Relaxed structures: Ga2AlAs3

In Ga2AlAs3, one Al atom in 4 (site 1 of 2) was replaced by Mg, Si or Ge. All runs used one cell of 24 atoms, in which the atoms and the lattice relaxed.

Ga2AlAs3 (P1), relaxed in PBEsol (GPAW):
24
Lattice="-2.3236 4.0244 6.5706 2.324 4.0242 -6.5704 -8.1174 -2.0127 -6.5649" pbc="T T T"
As -6.569 2.012 -8.482
Ga -4.248 2.012 -7.663
As 0.001 4.025 -7.386
As -3.863 4.024 -6.287
Al -1.543 4.024 -5.472
As -7.727 -0.001 -5.194
As -7.727 4.024 -5.194
Al -5.41 -0.001 -4.375
Al -5.41 4.023 -4.375
As -1.162 2.012 -4.112
Ga 1.16 2.013 -3.286
As -5.028 2.011 -3.015
As -5.028 6.036 -3.015
Ga -2.703 2.012 -2.188
Ga -2.703 6.037 -2.188
As -8.893 2.012 -1.912
Ga -6.571 2.012 -1.092
As -2.323 4.025 -0.815
Ga 0 0 -0.001
Ga 0 4.024 -0.001
As -6.186 4.024 0.284
Al -3.867 4.024 1.099
As -3.486 2.012 2.459
Ga -1.163 2.013 3.284

Mg substituting for Al (site 1 of 2) in Ga2AlAs3 (P1), 1 in 4, relaxed in PBEsol (GPAW):
24
Lattice="-2.3238 4.0416 6.5585 2.3297 4.037 -6.5536 -8.2093 -2.0296 -6.5801" pbc="T T T"
As -6.662 1.992 -8.506
Ga -4.338 2.004 -7.676
As -4.027 4.018 -6.326
Mg -1.639 4.052 -5.481
As -7.79 -0.009 -5.205
As -7.832 4.028 -5.196
Al -5.457 -0.008 -4.378
Al -5.503 4.029 -4.389
As -1.169 1.978 -4.087
Ga -9.364 0.013 -3.286
Ga 1.116 2.003 -3.282
As -5.059 2.015 -3.019
As -5.061 6.044 -3.016
Ga -2.717 2.001 -2.196
Ga -2.711 6.073 -2.192
As -8.928 2.031 -1.931
Ga -6.624 2.012 -1.101
As -2.276 0 -0.847
As -2.341 4.034 -0.82
Ga -10.516 2.013 -0.038
Ga -0.009 4.039 -0.001
As -6.218 4.034 0.27
Al -3.89 4.038 1.117
As -3.456 2.068 2.488

Si substituting for Al (site 1 of 2) in Ga2AlAs3 (P1), 1 in 4, relaxed in PBEsol (GPAW):
24
Lattice="-2.3101 4.0475 6.5748 2.3074 4.0378 -6.5698 -8.1134 -2.0227 -6.5853" pbc="T T T"
Ga -5.813 2.017 -13.131
As -6.559 2.026 -8.494
Ga -4.235 2.008 -7.668
As -0.052 4.038 -7.364
Ga -8.102 2.022 -6.576
As -3.801 4.043 -6.294
Si -1.544 4.041 -5.462
As -7.723 0.002 -5.216
As -7.691 4.041 -5.22
Al -5.414 -0.001 -4.385
Al -5.378 4.044 -4.374
As -1.162 2.042 -4.142
As -1.185 6.037 -4.133
Ga -9.238 4.06 -3.297
Ga 1.157 6.043 -3.292
As -5.039 2.019 -3.031
As -5.032 6.066 -3.029
Ga -2.727 2.05 -2.185
Ga -2.733 6.041 -2.173
As -8.924 2.013 -1.944
Ga -6.586 2.029 -1.11
As -2.312 4.044 -0.809
As -6.189 4.037 0.272
Al -3.878 4.044 1.07

Ge substituting for Al (site 1 of 2) in Ga2AlAs3 (P1), 1 in 4, relaxed in PBEsol (GPAW):
24
Lattice="-2.3157 4.052 6.6007 2.3201 4.049 -6.5973 -8.1402 -2.0325 -6.6093" pbc="T T T"
Ga -5.81 2.017 -13.194
Ga -6.963 4.039 -9.902
As -6.592 2.019 -8.533
Ga -4.262 2.01 -7.71
Ga -8.13 2.02 -6.603
As -3.881 4.049 -6.339
Ge -1.54 4.041 -5.479
As -7.751 -0.005 -5.237
As -7.735 4.042 -5.236
Al -5.433 -0.002 -4.407
Al -5.418 4.046 -4.395
As -1.153 1.981 -4.107
Ga -9.27 4.047 -3.299
As -5.048 2.019 -3.045
As -5.046 6.073 -3.047
Ga -2.732 2.04 -2.194
Ga -2.734 6.058 -2.192
As -8.917 2.016 -1.938
Ga -6.587 2.038 -1.11
As -2.317 -0.001 -0.848
As -2.319 4.051 -0.821
As -6.202 4.049 0.276
Al -3.882 4.049 1.076
As -3.485 2.058 2.485
